Relaxed structures: AlBN2

In AlBN2, one B atom in 8 was replaced by Si or Ge. All runs used one cell of 32 atoms, in which the atoms and the lattice relaxed.

Si substituting for B in AlBN2 (Pmc21), 1 in 8, spin-polarized, relaxed in PBEsol (GPAW):
32
Lattice="0 5.0461 4.5889 0 -5.0506 4.5939 5.7225 -0.0023 4.5914" pbc="T T T"
Al 1.381 -0.857 2.265
Si 0 1.55 2.255
N 0 -3.14 3.917
N 0 1.85 3.993
N 1.453 -0.955 4.176
Al 4.269 0.884 4.48
B 2.879 -1.768 4.618
B 0 -1.74 4.594
Al 1.459 0.891 4.621
B 0 3.278 4.637
N 2.907 -1.866 6.192
N 0 -1.848 6.155
N 0 3.123 6.19
N 2.816 3.183 6.189
N 1.687 -4.079 6.382
N 4.035 0.97 6.38
N 1.388 0.972 6.511
Al 1.456 -0.911 6.849
B 2.944 -3.253 6.894
Al 4.342 -0.859 6.857
B 0 1.755 6.909
B 2.778 1.796 6.891
N 2.849 -3.148 8.479
N 2.873 1.901 8.476
N 1.409 -0.991 8.747
N 4.314 4.057 8.745
N 4.269 -0.958 8.767
Al 1.453 0.882 9.071
B 2.844 -1.77 9.209
Al 4.263 0.889 9.212
N 4.335 0.969 11.102
Al 4.267 -0.913 11.44

Ge substituting for B in AlBN2 (Pmc21), 1 in 8, spin-polarized, relaxed in PBEsol (GPAW):
32
Lattice="0 5.05 4.6094 0 -5.0495 4.6087 5.7837 0.0003 4.609" pbc="T T T"
Ge 0 1.514 2.248
Al 1.454 -0.882 2.271
N 0 -3.128 3.956
N 0 1.855 4.1
N 1.47 -0.936 4.18
Al 4.3 0.89 4.485
B 2.908 -1.769 4.626
B 0 -1.719 4.606
Al 1.49 0.907 4.669
B 0 3.297 4.673
N 2.913 -1.882 6.201
N 0 -1.777 6.155
N 0 3.185 6.246
N 2.87 3.168 6.201
N 1.856 -4.158 6.355
N 3.928 0.892 6.356
N 1.369 1 6.56
B 2.994 -3.268 6.911
Al 1.471 -0.896 6.876
Al 4.329 -0.881 6.88
B 2.79 1.782 6.912
B 0 1.78 6.957
N 2.873 -3.139 8.496
N 2.911 1.911 8.496
N 1.419 -0.989 8.774
N 4.313 -0.936 8.789
N 4.365 4.061 8.774
Al 1.484 0.89 9.094
B 2.876 -1.769 9.235
Al 4.294 0.907 9.278
N 4.415 1 11.169
Al 4.313 -0.896 11.485
